Hexagonal RbK2Fe3F9 from first principles

The starting structure is that of RbZnF3 (P63/mmc), with Zn replaced by Fe, and the Rb on one of its sites replaced by K.

Method
VASP relaxed the atoms and the lattice in PBE+U, with PBE PAW potentials (F, K_sv, Fe_pv, Rb_sv), a 520 eV cutoff, Gaussian smearing of 0.05 eV, U = 5.3 eV on Fe d and 5×5×2 k-points along the computed cell's own vectors. r2SCAN was run once at that geometry, with no U, from the same starting spins. The spins are collinear and spin–orbit coupling is left out, so no moment has an orbital part. An atom's moment is the part within a sphere round it, so the atoms' moments needn't add up to the cell's. In a test, such moments on V to Ni lay typically 0.2 to 0.4 μB from measured ordered moments. In a test, a search of spin orders like the one below ended with antiparallel spins for three in four known antiferromagnets, and with parallel ones for seven in eight ferromagnets.

Computing times, on virtual CPUs of a shared Intel Xeon server
Method | k-points | Work | Runs | Total CPU time
PBE+U (VASP) | 5×5×2 | 1 cell of 30 atoms, relaxed | 7 | 13 h
r2SCAN (VASP) | 5×5×2 | 1 cell of 30 atoms, fixed geometry | 1 | 11 h
A total includes any relaxation, mostly from another method's geometry, and further runs for band edges, spin states, other properties or references, whose cells and meshes can differ.

The PBE+U formation energy is against the pure elements, each relaxed by the same method but with no U on Fe. It includes the fitted corrections of Wang et al. (2021) that the Materials Project uses: −0.462 eV for each F and −2.256 eV for each Fe. In a test on known compounds, such values lay typically 0.05 eV per atom from measured enthalpies, and over 0.18 in one case of ten. It doesn't show whether the crystal is stable against other compounds.

Structure
The crystal is hexagonal (P63/mmc). Its 30-atom cell in POSCAR format:
RbK2Fe3F9
1.0
6.0855 0 0
-3.0428 5.2702 0
0 0 14.4339
F K Fe Rb
18 4 6 2
Direct
0.1662 0.3325 0.9203
0.6675 0.8338 0.9203
0.1662 0.8338 0.9203
0.8338 0.1662 0.4203
0.3325 0.1662 0.0797
0.8338 0.6675 0.4203
0.3325 0.1662 0.4203
0.1662 0.3325 0.5797
0.1662 0.8338 0.5797
0.8338 0.1662 0.0797
0.8338 0.6675 0.0797
0.6675 0.8338 0.5797
0.0236 0.5118 0.75
0.5118 0.0236 0.25
0.5118 0.4882 0.25
0.4882 0.5118 0.75
0.4882 0.9764 0.75
0.9764 0.4882 0.25
0.6667 0.3333 0.9007
0.3333 0.6667 0.4007
0.3333 0.6667 0.0993
0.6667 0.3333 0.5993
0.6667 0.3333 0.154
0.3333 0.6667 0.654
0.3333 0.6667 0.846
0.6667 0.3333 0.346
0 0 0
0 0 0.5
0 0 0.25
0 0 0.75

Spin moments in μB, in the same order of atoms:
PBE+U: 0.04 0.04 0.04 0.00 0.04 0.00 0.00 0.00 0.00 0.04 0.04 0.00 0.04 0.04 0.04 0.04 0.04 0.04 0.00 0.00 0.00 0.00 3.78 3.77 3.78 3.77 3.80 −3.77 0.00 0.00
r2SCAN: 0.07 0.07 0.07 0.01 0.07 0.01 0.01 0.01 0.01 0.07 0.07 0.01 0.06 0.06 0.06 0.06 0.06 0.06 0.00 0.00 0.00 0.00 3.68 3.71 3.68 3.71 3.71 −3.64 0.00 0.00

Results
Property | Method and value
Net spin moment of the 30-atom cell | PBE+U gives 16.00 μB, r2SCAN gives 16.10 μB
Formation energy | PBE+U gives −2.783 eV/atom
Volume | PBE+U gives 15.43 Å³ per atom

In PBE+U the state given has antiparallel spins that don't cancel, and a gap at the computed k-points. Its spins started with sizes of 5 μB on Fe. The crystal was first relaxed from a start with parallel spins, and two other patterns of signs were then tried at that geometry. The lower lay 8 meV per atom of Fe below the first state, so it was relaxed in its turn and is the one given. The first had parallel spins, with a net moment of 24.00 μB for this cell. So small a difference leaves the true order open. The relaxation kept the symmetry of the atoms and their starting spins. Any distortions of under 0.02 Å were then averaged out.